Relaxed structures: Li3Ba2NbN4

Films of Li3Ba2NbN4 with (001) faces were cut to different thicknesses. Each has the bulk's composition, and bare surfaces. The in-plane lattice was held at the bulk's, and all atoms relaxed.

The (001) surface of Li3Ba2NbN4 (C2/c), 4.8 Å film, relaxed in HSE06:
10
Lattice="5.6201 0 0 -2.81 5.6194 0 0 0 17.0916" pbc="T T F"
Ba 1.14 1.208 6.651
N 2.667 4.694 7.228
Li 4.139 0.514 7.71
N -0.519 2.375 8.314
Nb -1.746 3.999 8.546
Li 1.095 3.999 8.546
N 2.291 0.002 8.777
Li 1.329 1.864 9.381
N 2.667 3.303 9.864
Ba 3.95 1.17 10.441

The (001) surface of Li3Ba2NbN4 (C2/c), 4.8 Å film, relaxed in PBEsol:
10
Lattice="5.5838 0 0 -2.7919 5.597 0 0 0 17.0916" pbc="T T F"
Ba 1.14 1.209 6.659
N 2.645 4.691 7.225
Li 4.1 0.528 7.695
N -0.509 2.356 8.315
Nb -1.73 3.983 8.546
Li 1.089 3.983 8.546
N 2.283 0.012 8.776
Li 1.308 1.84 9.396
N 2.645 3.274 9.866
Ba 3.932 1.16 10.432

The (001) surface of Li3Ba2NbN4 (C2/c), 4.8 Å film, relaxed in r2SCAN:
10
Lattice="5.6287 0 0 -2.8144 5.6371 0 0 0 17.0916" pbc="T T F"
Ba 1.151 1.222 6.636
N 2.662 4.713 7.223
Li 4.146 0.525 7.705
N -0.516 2.382 8.31
Nb -1.75 4.011 8.546
Li 1.089 4.011 8.546
N 2.299 0.003 8.781
Li 1.332 1.861 9.387
N 2.662 3.309 9.868
Ba 3.965 1.163 10.456

The (001) surface of Li3Ba2NbN4 (C2/c), 9.6 Å film, relaxed in HSE06:
20
Lattice="5.6201 0 0 -2.81 5.6194 0 0 0 21.8732" pbc="T T F"
Li 4.37 1.01 6.767
Ba 1.406 1.664 7.378
N 2.184 5.017 7.427
N -0.956 2.711 7.651
Li 0.467 4.31 8.186
Nb 3.475 4.053 8.486
N -1.006 5.425 9.295
Ba 4.325 0.879 9.91
N 2.493 3.113 9.865
Li 1.603 1.469 10.579
Li 1.207 3.574 11.294
N 0.317 1.931 12.008
Ba -1.515 4.165 11.964
N 1.006 5.238 12.578
Nb 4.955 0.99 13.387
Li 2.343 0.734 13.687
N 3.766 2.333 14.222
N 0.626 0.026 14.446
Ba 1.404 3.38 14.495
Li -1.56 4.033 15.106

The (001) surface of Li3Ba2NbN4 (C2/c), 9.6 Å film, relaxed in PBEsol:
20
Lattice="5.5838 0 0 -2.7919 5.597 0 0 0 21.8732" pbc="T T F"
Li 4.455 1.056 6.701
Ba 1.508 1.602 7.504
N 2.305 5.083 7.472
N -0.837 2.712 7.657
Li 0.589 4.27 8.207
Nb 3.547 4.025 8.514
N -0.884 5.338 9.399
N 2.493 3.055 9.841
Ba 4.396 0.895 9.884
Li 1.735 1.413 10.766
Li 1.057 3.61 11.107
N 0.299 1.968 12.032
Ba -1.604 4.128 11.989
N 0.884 5.282 12.474
Nb 4.829 0.999 13.359
Li 2.203 0.754 13.666
N 3.629 2.312 14.216
Ba 1.284 3.421 14.369
N -2.305 5.538 14.402
Li -1.663 3.968 15.172

The (001) surface of Li3Ba2NbN4 (C2/c), 9.6 Å film, relaxed in r2SCAN:
20
Lattice="5.6287 0 0 -2.8144 5.6371 0 0 0 21.8732" pbc="T T F"
Li 4.386 1.016 6.735
Ba 1.428 1.671 7.365
N 2.18 5.035 7.418
N -0.951 2.716 7.64
Li 0.471 4.319 8.189
Nb 3.482 4.066 8.478
N -1.002 5.439 9.301
Ba 4.345 0.884 9.901
N 2.487 3.118 9.859
Li 1.618 1.471 10.591
Li 1.196 3.589 11.282
N 0.327 1.941 12.015
Ba -1.53 4.175 11.972
N 1.002 5.257 12.572
Nb 4.961 0.994 13.395
Li 2.344 0.741 13.684
N 3.766 2.343 14.233
N 0.635 0.025 14.456
Ba 1.387 3.388 14.508
Li -1.571 4.044 15.139

The (001) surface of Li3Ba2NbN4 (C2/c), 14.3 Å film, relaxed in HSE06:
30
Lattice="5.6201 0 0 -2.81 5.6194 0 0 0 26.6549" pbc="T T F"
Li 4.435 0.987 6.758
Ba 1.475 1.683 7.311
N 2.236 4.979 7.392
N -0.893 2.701 7.628
Li 0.516 4.322 8.129
Nb 3.548 4.057 8.464
N -0.934 5.458 9.217
Ba 4.4 0.866 9.874
N 2.607 3.148 9.889
Li 1.691 1.494 10.513
Li 1.291 3.576 11.335
N 0.487 1.888 12.025
Ba -1.48 4.204 11.981
N 0.993 5.335 12.469
Li 2.238 1.045 13.327
Nb 4.944 1.045 13.327
N 3.803 2.374 14.186
N 0.487 0.202 14.63
Ba 1.33 3.506 14.674
Li -1.519 4.133 15.32
Li 1.691 0.596 16.142
Ba 4.4 1.224 16.78
N -0.203 4.562 16.766
N 1.876 2.251 17.438
Nb 0.738 3.653 18.191
Li 3.326 3.388 18.526
N 1.917 5.009 19.027
Ba 1.475 0.407 19.344
N -0.574 2.73 19.263
Li 4.435 1.103 19.897

The (001) surface of Li3Ba2NbN4 (C2/c), 14.3 Å film, relaxed in PBEsol:
30
Lattice="5.5838 0 0 -2.7919 5.597 0 0 0 26.6549" pbc="T T F"
Li 4.463 1.048 6.717
Ba 1.523 1.629 7.458
N 2.31 5.063 7.458
N -0.817 2.713 7.664
Li 0.597 4.289 8.199
Nb -2.013 4.04 8.515
N -0.868 5.387 9.35
Ba 4.42 0.891 9.879
N 2.553 3.096 9.883
Li 1.749 1.436 10.666
Li 1.134 3.606 11.211
N 0.409 1.926 12.047
Ba -1.587 4.162 12.038
N 0.876 5.341 12.43
Li 2.129 1.041 13.327
Nb 4.822 1.041 13.327
N 3.668 2.338 14.225
N 0.409 0.155 14.607
Ba 1.205 3.517 14.617
Li -1.658 4.073 15.443
Li 1.749 0.646 15.989
Ba 4.42 1.191 16.776
N -0.238 4.582 16.771
N 1.923 2.291 17.304
Nb 0.778 3.638 18.14
Li 3.388 3.39 18.455
N 1.974 4.965 18.991
Ba 1.523 0.452 19.197
N -0.482 2.615 19.196
Li 4.463 1.033 19.938

The (001) surface of Li3Ba2NbN4 (C2/c), 14.3 Å film, relaxed in r2SCAN:
30
Lattice="5.6287 0 0 -2.8144 5.6371 0 0 0 26.6549" pbc="T T F"
Li 4.457 0.996 6.715
Ba 1.501 1.695 7.293
N 2.236 5 7.369
N -0.884 2.71 7.609
Li 0.521 4.332 8.12
Nb 3.555 4.072 8.446
N -0.933 5.474 9.217
Ba 4.421 0.873 9.858
N 2.596 3.155 9.871
Li 1.705 1.492 10.516
Li 1.269 3.593 11.309
N 0.489 1.898 12.023
Ba -1.505 4.217 11.982
N 0.982 5.353 12.458
Li 2.232 1.048 13.327
Nb 4.944 1.048 13.327
N 3.797 2.381 14.197
N 0.489 0.199 14.632
Ba 1.309 3.517 14.673
Li -1.545 4.141 15.345
Li 1.705 0.604 16.139
Ba 4.421 1.224 16.797
N -0.218 4.579 16.784
N 1.882 2.259 17.438
Nb 0.74 3.662 18.209
Li 3.335 3.402 18.535
N 1.93 5.024 19.046
N -0.579 2.734 19.285
Ba 1.501 0.401 19.362
Li 4.457 1.1 19.94

The (001) surface of Li3Ba2NbN4 (C2/c), 19.1 Å film, relaxed in HSE06:
40
Lattice="5.6201 0 0 -2.81 5.6194 0 0 0 31.4365" pbc="T T F"
Li 4.368 0.983 6.737
Ba 1.408 1.679 7.289
N 2.17 4.974 7.368
N -0.959 2.696 7.607
Li 0.451 4.318 8.109
Nb 3.482 4.053 8.441
N -1 5.455 9.194
Ba 4.335 0.862 9.855
N 2.538 3.147 9.868
Li 1.628 1.49 10.492
Li 1.22 3.57 11.314
N 0.434 1.876 12.015
Ba -1.555 4.209 11.957
N 0.917 5.34 12.44
Nb 4.866 1.047 13.31
Li 2.165 1.067 13.277
N 3.726 2.386 14.146
N 0.379 0.214 14.641
Ba 1.244 3.499 14.642
Li -1.627 4.142 15.295
Li 1.627 0.614 16.141
Ba 4.377 1.257 16.795
N -0.379 4.542 16.796
N 1.894 2.37 17.291
Nb 0.754 3.709 18.126
Li 3.456 3.688 18.159
N 1.893 5.035 18.996
N -0.434 2.88 19.421
Ba 1.555 0.547 19.479
Li 4.4 1.185 20.123
Li -1.628 3.266 20.944
N 3.082 1.609 21.569
Ba 1.285 3.894 21.581
N -1.81 4.92 22.243
Nb 2.138 0.703 22.995
Li 5.169 0.438 23.328
N 0.959 2.06 23.83
Ba -1.408 3.077 24.148
N 0.64 5.401 24.068
Li 1.253 3.773 24.699

The (001) surface of Li3Ba2NbN4 (C2/c), 19.1 Å film, relaxed in PBEsol:
40
Lattice="5.5838 0 0 -2.7919 5.597 0 0 0 31.4365" pbc="T T F"
Li 4.413 1.04 6.722
Ba 1.474 1.624 7.456
N 2.261 5.053 7.457
N -0.865 2.705 7.667
Li 0.55 4.281 8.205
Nb 3.523 4.034 8.514
N -0.917 5.382 9.35
Ba 4.375 0.884 9.884
N 2.506 3.094 9.886
Li 1.705 1.432 10.666
Li 1.091 3.597 11.222
N 0.368 1.914 12.048
Ba -1.631 4.166 12.027
N 0.832 5.336 12.441
Li 2.085 1.034 13.344
Nb 4.776 1.044 13.335
N 3.631 2.356 14.208
N 0.357 0.186 14.639
Ba 1.164 3.504 14.613
Li -1.7 4.09 15.383
Li 1.7 0.647 16.053
Ba 4.42 1.233 16.824
N -0.357 4.551 16.797
N 1.953 2.38 17.228
Nb 0.808 3.693 18.102
Li 3.499 3.703 18.093
N 1.959 4.998 18.996
Ba 1.631 0.571 19.409
N -0.368 2.823 19.388
Li 4.493 1.14 20.215
Li 3.879 3.304 20.77
N 3.078 1.643 21.551
Ba 1.209 3.852 21.552
N -1.875 4.952 22.086
Nb 2.061 0.703 22.922
Li 5.034 0.455 23.232
N 0.865 2.032 23.77
Ba -1.474 3.113 23.98
N 0.531 5.28 23.979
Li 1.171 3.697 24.715

The (001) surface of Li3Ba2NbN4 (C2/c), 19.1 Å film, relaxed in r2SCAN:
40
Lattice="5.6287 0 0 -2.8144 5.6371 0 0 0 31.4365" pbc="T T F"
Li 4.4 0.991 6.685
Ba 1.444 1.688 7.262
N 2.181 4.995 7.338
N -0.941 2.703 7.58
Li 0.468 4.325 8.095
Nb 3.498 4.067 8.415
N -0.989 5.469 9.187
Ba 4.366 0.869 9.829
N 2.535 3.153 9.84
Li 1.652 1.487 10.488
Li 1.204 3.587 11.279
Ba -1.574 4.222 11.949
N 0.441 1.886 12.003
N 0.913 5.357 12.422
Li 2.165 1.068 13.275
Nb 4.872 1.051 13.301
N 3.726 2.393 14.148
N 0.39 0.212 14.633
Ba 1.229 3.512 14.632
Li -1.644 4.149 15.305
Li 1.644 0.622 16.131
Ba 4.399 1.259 16.805
N -0.39 4.559 16.804
N 1.902 2.377 17.288
Nb 0.757 3.72 18.135
Li 3.464 3.703 18.162
N 1.901 5.051 19.015
N -0.441 2.885 19.434
Ba 1.574 0.548 19.488
Li 4.425 1.183 20.158
Li 3.977 3.284 20.949
N 3.094 1.618 21.597
Ba 1.262 3.901 21.608
N -1.825 4.939 22.249
Nb 2.13 0.704 23.022
Li 5.161 0.445 23.341
N 0.941 2.068 23.856
N 0.633 5.413 24.099
Ba -1.444 3.083 24.174
Li 1.229 3.78 24.752
